Relaxed structures: Fe8Ga

In Fe8Ga, a fraction x of the Ga atoms was replaced by In. Every composition used one cell of 18 atoms with 2 of these sites, and the atoms and the lattice relaxed.

Fe8Ga (Immm), spin-polarized, relaxed in PBEsol:
{"group": "Immm", "cell": {"a": 2.806, "b": 8.417, "c": 8.42}, "sites": [["Fe", "4g", 0, 0.3324, 0], ["Fe", "4i", 0, 0, 0.3324], ["Fe", "8l", 0, 0.3291, 0.3291], ["Ga", "2a", 0, 0, 0]]}

Fe16InGa (C2/m), spin-polarized, relaxed in PBEsol:
{"group": "C2/m", "cell": {"a": 8.986, "b": 8.532, "c": 5.692, "beta": 108.38}, "sites": [["Fe", "4g", 0, 0.335, 0], ["Fe", "4h", 0, 0.3348, 0.5], ["Fe", "4i", 0.1647, 0.5, 0.8328], ["Fe", "4i", 0.1656, 0.5, 0.3324], ["Fe", "8j", 0.173, 0.1731, 0.3438], ["Fe", "8j", 0.1752, 0.1753, 0.8305], ["Ga", "2c", 0, 0, 0.5], ["In", "2a", 0, 0, 0]]}

Fe16InGa (C2/m), spin-polarized, relaxed in r2SCAN (doubtful):
{"group": "C2/m", "cell": {"a": 9.046, "b": 8.706, "c": 6.001, "beta": 109.23}, "sites": [["Fe", "4g", 0, 0.3358, 0], ["Fe", "4h", 0, 0.3357, 0.5], ["Fe", "4i", 0.1645, 0.5, 0.8322], ["Fe", "4i", 0.1651, 0.5, 0.3324], ["Fe", "8j", 0.1717, 0.1724, 0.3433], ["Fe", "8j", 0.175, 0.1742, 0.8303], ["Ga", "2c", 0, 0, 0.5], ["In", "2a", 0, 0, 0]]}

Fe8In (C2/m), spin-polarized, relaxed in PBEsol:
{"group": "C2/m", "cell": {"a": 9.108, "b": 8.646, "c": 2.886, "beta": 108.45}, "sites": [["Fe", "4g", 0, 0.337, 0], ["Fe", "4i", 0.163, 0.5, 0.663], ["Fe", "8j", 0.1772, 0.1773, 0.6772], ["In", "2a", 0, 0, 0]]}

Fe8In (C2/m), spin-polarized, relaxed in r2SCAN:
{"group": "C2/m", "cell": {"a": 9.267, "b": 8.771, "c": 2.995, "beta": 108.8}, "sites": [["Fe", "4g", 0, 0.3375, 0], ["Fe", "4i", 0.1625, 0.5, 0.6624], ["Fe", "8j", 0.1775, 0.1775, 0.6774], ["In", "2a", 0, 0, 0]]}
